Relaxed structures: SbNbS4

In a sheet of SbNbS4, a fraction x of the Nb atoms was replaced by Ta. Every composition used one cell of 12 atoms with 2 of these sites, and the atoms and the in-plane lattice relaxed.

A sheet of SbNbS4, relaxed in PBE:
12
Lattice="0 -7.2577 0 6.5488 3.6288 0 0 0 15.9095" pbc="T T F"
S 5.258 -1.814 6.511
S 5.258 1.814 6.511
S 2.25 -3.629 6.551
S 2.25 0 6.551
Sb 0 -3.629 7.955
Nb 3.274 -1.814 7.955
Sb 0 0 7.955
Nb 3.274 1.814 7.955
S 1.291 -5.443 9.399
S 4.299 -3.629 9.359
S 1.291 -1.814 9.399
S 4.299 0 9.359

A sheet of Sb2TaNbS8, relaxed in PBE:
12
Lattice="0 -7.2593 0 6.5624 3.6296 0 0 0 15.9218" pbc="T T F"
S 5.265 -1.815 6.521
S 5.251 1.815 6.512
S 2.264 -3.641 6.558
S 2.264 0.012 6.558
Sb 0 -3.63 7.961
Nb 3.281 -1.815 7.961
Sb 0 0 7.961
Ta 3.281 1.815 7.961
S 1.312 -5.444 9.41
S 4.298 -3.641 9.364
S 1.297 -1.815 9.4
S 4.298 0.012 9.364

A sheet of SbTaS4, relaxed in PBE:
12
Lattice="0 -7.2551 0 6.5766 3.6276 0 0 0 15.9218" pbc="T T F"
S 5.257 -1.814 6.516
S 5.257 1.814 6.516
S 2.277 -3.628 6.559
S 2.277 0 6.559
Sb 0 -3.628 7.961
Ta 3.288 -1.814 7.961
Sb 0 0 7.961
Ta 3.288 1.814 7.961
S 1.319 -5.441 9.406
S 4.299 -3.628 9.363
S 1.319 -1.814 9.406
S 4.299 0 9.363
